Relaxed structures: TiAg

Shear strain was applied to TiAg between [100] and [001]. The strain is the decrease of the right angle between them, in hundredths of a radian. Only the atoms relaxed in the strained cells.

TiAg (P4/nmm), relaxed in revTPSS (VASP):
{"group": "P4/nmm", "origin": 2, "cell": {"a": 2.886, "c": 8.031}, "sites": [["Ag", "2c", 0.25, 0.25, 0.3741], ["Ti", "2c", 0.25, 0.25, 0.8822]]}

TiAg (P4/nmm), +1.2% shear strain between [100] and [001], relaxed in r2SCAN (our DFT code):
{"group": "P2_1/m", "cell": {"a": 2.9, "b": 2.9, "c": 8.15, "beta": 90.69}, "sites": [["Ag", "2e", 0.2516, 0.75, 0.3727], ["Ti", "2e", 0.2479, 0.75, 0.8841]]}

TiAg (P4/nmm), +1.2% shear strain between [100] and [001], relaxed in PBEsol (our DFT code):
{"group": "P2_1/m", "cell": {"a": 2.877, "b": 2.876, "c": 8.032, "beta": 90.69}, "sites": [["Ag", "2e", 0.2511, 0.75, 0.373], ["Ti", "2e", 0.2482, 0.75, 0.8832]]}

TiAg (P4/nmm), +1.2% shear strain between [100] and [001], relaxed in optB88-vdW (VASP):
{"group": "P2_1/m", "cell": {"a": 2.912, "b": 2.912, "c": 8.128, "beta": 90.69}, "sites": [["Ag", "2e", 0.2515, 0.75, 0.3708], ["Ti", "2e", 0.2481, 0.75, 0.885]]}

TiAg (P4/nmm), +1.2% shear strain between [100] and [001], relaxed in OFR2 (VASP):
{"group": "P2_1/m", "cell": {"a": 2.885, "b": 2.885, "c": 8.05, "beta": 90.69}, "sites": [["Ag", "2e", 0.2513, 0.75, 0.373], ["Ti", "2e", 0.2481, 0.75, 0.883]]}

TiAg (P4/nmm), +1.2% shear strain between [100] and [001], relaxed in revTPSS (VASP):
{"group": "P2_1/m", "cell": {"a": 2.886, "b": 2.886, "c": 8.032, "beta": 90.69}, "sites": [["Ag", "2e", 0.2509, 0.75, 0.374], ["Ti", "2e", 0.2482, 0.75, 0.8822]]}

TiAg (P4/nmm), +1.2% shear strain between [100] and [001], relaxed in HSE06 (our DFT code):
{"group": "P2_1/m", "cell": {"a": 2.891, "b": 2.891, "c": 8.272, "beta": 90.69}, "sites": [["Ag", "2e", 0.2519, 0.75, 0.371], ["Ti", "2e", 0.2477, 0.75, 0.8882]]}

TiAg (P4/nmm), +2.4% shear strain between [100] and [001], relaxed in r2SCAN (our DFT code):
{"group": "P2_1/m", "cell": {"a": 2.9, "b": 2.9, "c": 8.151, "beta": 91.38}, "sites": [["Ag", "2e", 0.2531, 0.75, 0.3727], ["Ti", "2e", 0.2458, 0.75, 0.8841]]}

TiAg (P4/nmm), +2.4% shear strain between [100] and [001], relaxed in PBEsol (our DFT code):
{"group": "P2_1/m", "cell": {"a": 2.877, "b": 2.876, "c": 8.033, "beta": 91.38}, "sites": [["Ag", "2e", 0.2522, 0.75, 0.3729], ["Ti", "2e", 0.2464, 0.75, 0.8832]]}

TiAg (P4/nmm), +2.4% shear strain between [100] and [001], relaxed in optB88-vdW (VASP):
{"group": "P2_1/m", "cell": {"a": 2.913, "b": 2.912, "c": 8.128, "beta": 91.38}, "sites": [["Ag", "2e", 0.2532, 0.75, 0.3708], ["Ti", "2e", 0.2462, 0.75, 0.885]]}

TiAg (P4/nmm), +2.4% shear strain between [100] and [001], relaxed in OFR2 (VASP):
{"group": "P2_1/m", "cell": {"a": 2.885, "b": 2.885, "c": 8.05, "beta": 91.38}, "sites": [["Ag", "2e", 0.2527, 0.75, 0.373], ["Ti", "2e", 0.2461, 0.75, 0.883]]}

TiAg (P4/nmm), +2.4% shear strain between [100] and [001], relaxed in revTPSS (VASP):
{"group": "P2_1/m", "cell": {"a": 2.886, "b": 2.886, "c": 8.033, "beta": 91.38}, "sites": [["Ag", "2e", 0.2518, 0.75, 0.374], ["Ti", "2e", 0.2464, 0.75, 0.8822]]}

TiAg (P4/nmm), +2.4% shear strain between [100] and [001], relaxed in HSE06 (our DFT code):
{"group": "P2_1/m", "cell": {"a": 2.892, "b": 2.891, "c": 8.273, "beta": 91.38}, "sites": [["Ag", "2e", 0.2539, 0.75, 0.3709], ["Ti", "2e", 0.2454, 0.75, 0.8882]]}

TiAg (P4/nmm), +3.6% shear strain between [100] and [001], relaxed in r2SCAN (our DFT code):
{"group": "P2_1/m", "cell": {"a": 2.9, "b": 2.9, "c": 8.151, "beta": 92.06}, "sites": [["Ag", "2e", 0.2548, 0.75, 0.3725], ["Ti", "2e", 0.2437, 0.75, 0.8842]]}

TiAg (P4/nmm), +3.6% shear strain between [100] and [001], relaxed in PBEsol (our DFT code):
{"group": "P2_1/m", "cell": {"a": 2.877, "b": 2.876, "c": 8.034, "beta": 92.06}, "sites": [["Ag", "2e", 0.2534, 0.75, 0.3728], ["Ti", "2e", 0.2446, 0.75, 0.8833]]}

TiAg (P4/nmm), +3.6% shear strain between [100] and [001], relaxed in optB88-vdW (VASP):
{"group": "P2_1/m", "cell": {"a": 2.913, "b": 2.912, "c": 8.129, "beta": 92.06}, "sites": [["Ag", "2e", 0.2549, 0.75, 0.3706], ["Ti", "2e", 0.2442, 0.75, 0.8851]]}

TiAg (P4/nmm), +3.6% shear strain between [100] and [001], relaxed in OFR2 (VASP):
{"group": "P2_1/m", "cell": {"a": 2.886, "b": 2.885, "c": 8.051, "beta": 92.06}, "sites": [["Ag", "2e", 0.2542, 0.75, 0.3728], ["Ti", "2e", 0.2441, 0.75, 0.8831]]}

TiAg (P4/nmm), +3.6% shear strain between [100] and [001], relaxed in revTPSS (VASP):
{"group": "P2_1/m", "cell": {"a": 2.886, "b": 2.886, "c": 8.034, "beta": 92.06}, "sites": [["Ag", "2e", 0.2527, 0.75, 0.3739], ["Ti", "2e", 0.2446, 0.75, 0.8823]]}

TiAg (P4/nmm), +3.6% shear strain between [100] and [001], relaxed in HSE06 (our DFT code):
{"group": "P2_1/m", "cell": {"a": 2.892, "b": 2.891, "c": 8.273, "beta": 92.06}, "sites": [["Ag", "2e", 0.2561, 0.75, 0.3708], ["Ti", "2e", 0.2431, 0.75, 0.8883]]}

TiAg (P4/nmm), +3.6% shear strain between [100] and [001], relaxed in HISS (our DFT code):
{"group": "P2_1/m", "cell": {"a": 2.885, "b": 2.885, "c": 8.283, "beta": 92.06}, "sites": [["Ag", "2e", 0.2558, 0.75, 0.371], ["Ti", "2e", 0.2429, 0.75, 0.8891]]}

TiAg (P4/nmm), +3.6% shear strain between [100] and [001], relaxed in LDA (CP2K):
{"group": "P2_1/m", "cell": {"a": 2.854, "b": 2.854, "c": 7.942, "beta": 92.06}, "sites": [["Ag", "2e", 0.2527, 0.75, 0.372], ["Ti", "2e", 0.2452, 0.75, 0.8831]]}
